Relaxed structures: Ti2CN

One point defect at a time was put into Ti2CN: N vacancy; Ti vacancy (next to 6 C). The perfect cell has 32 atoms. Its lattice was held, and the atoms relaxed.

Ti2CN (R-3m), relaxed in r2SCAN (VASP):
{"group": "R-3m", "cell": {"a": 3.031, "c": 29.712}, "sites": [["C", "6c", 0, 0, 0.3761], ["N", "6c", 0, 0, 0.1263], ["Ti", "3a", 0, 0, 0], ["Ti", "3b", 0, 0, 0.5], ["Ti", "6c", 0, 0, 0.2503]]}

A neutral N vacancy in Ti2CN (R-3m), 32-atom cell, relaxed in r2SCAN (VASP):
{"group": "R3m", "cell": {"a": 6.062, "c": 29.712}, "sites": [["C", "3a", 0, 0, 0.3766], ["C", "3a", 0, 0, 0.6241], ["C", "9b", 0.1671, 0.3342, 0.9572], ["C", "9b", 0.1674, 0.3348, 0.7097], ["N", "3a", 0, 0, 0.8736], ["N", "9b", 0.001, 0.5005, 0.1261], ["N", "9b", 0.0014, 0.5007, 0.8734], ["Ti", "3a", 0, 0, 0.0012], ["Ti", "3a", 0, 0, 0.2505], ["Ti", "3a", 0, 0, 0.499], ["Ti", "3a", 0, 0, 0.7497], ["Ti", "9b", 0.0007, 0.5003, 0.2502], ["Ti", "9b", 0.0108, 0.5054, 0.501], ["Ti", "9b", 0.1677, 0.3354, 0.3329], ["Ti", "9b", 0.1717, 0.3434, 0.0825]]}

A neutral N vacancy in Ti2CN (R-3m), 32-atom cell, relaxed in PBEsol (Quantum ESPRESSO):
{"group": "R3m", "cell": {"a": 6.01, "c": 29.448}, "sites": [["C", "3a", 0, 0, 0.3758], ["C", "3a", 0, 0, 0.6235], ["C", "9b", 0.0008, 0.5004, 0.376], ["C", "9b", 0.0015, 0.5008, 0.6238], ["N", "3a", 0, 0, 0.1262], ["N", "9b", 0.1671, 0.3343, 0.2074], ["N", "9b", 0.1675, 0.3349, 0.4598], ["Ti", "3a", 0, 0, 0.2498], ["Ti", "3a", 0, 0, 0.501], ["Ti", "3a", 0, 0, 0.7499], ["Ti", "3a", 0, 0, 0.9989], ["Ti", "9b", 0.0022, 0.5011, 0.0005], ["Ti", "9b", 0.0104, 0.5052, 0.2507], ["Ti", "9b", 0.167, 0.3341, 0.0834], ["Ti", "9b", 0.1726, 0.3452, 0.8321]]}

A neutral Ti vacancy (next to 6 C) in Ti2CN (R-3m), 32-atom cell, relaxed in r2SCAN (VASP):
{"group": "R-3m", "cell": {"a": 6.062, "c": 29.712}, "sites": [["C", "6c", 0, 0, 0.3754], ["C", "18h", 0.0078, 0.5039, 0.3778], ["N", "6c", 0, 0, 0.1261], ["N", "18h", 0.0009, 0.5005, 0.1274], ["Ti", "3b", 0, 0, 0.5], ["Ti", "6c", 0, 0, 0.2508], ["Ti", "9d", 0, 0.5, 0.5], ["Ti", "9e", 0, 0.5, 0], ["Ti", "18h", 0.0072, 0.5036, 0.7475]]}

A neutral Ti vacancy (next to 6 C) in Ti2CN (R-3m), 32-atom cell, relaxed in PBEsol (Quantum ESPRESSO):
{"group": "R-3m", "cell": {"a": 6.01, "c": 29.448}, "sites": [["C", "6c", 0, 0, 0.3753], ["C", "18h", 0.0055, 0.5028, 0.3773], ["N", "6c", 0, 0, 0.126], ["N", "18h", 0.0005, 0.5003, 0.127], ["Ti", "3b", 0, 0, 0.5], ["Ti", "6c", 0, 0, 0.2505], ["Ti", "9d", 0, 0.5, 0.5], ["Ti", "9e", 0, 0.5, 0], ["Ti", "18h", 0.006, 0.503, 0.7481]]}
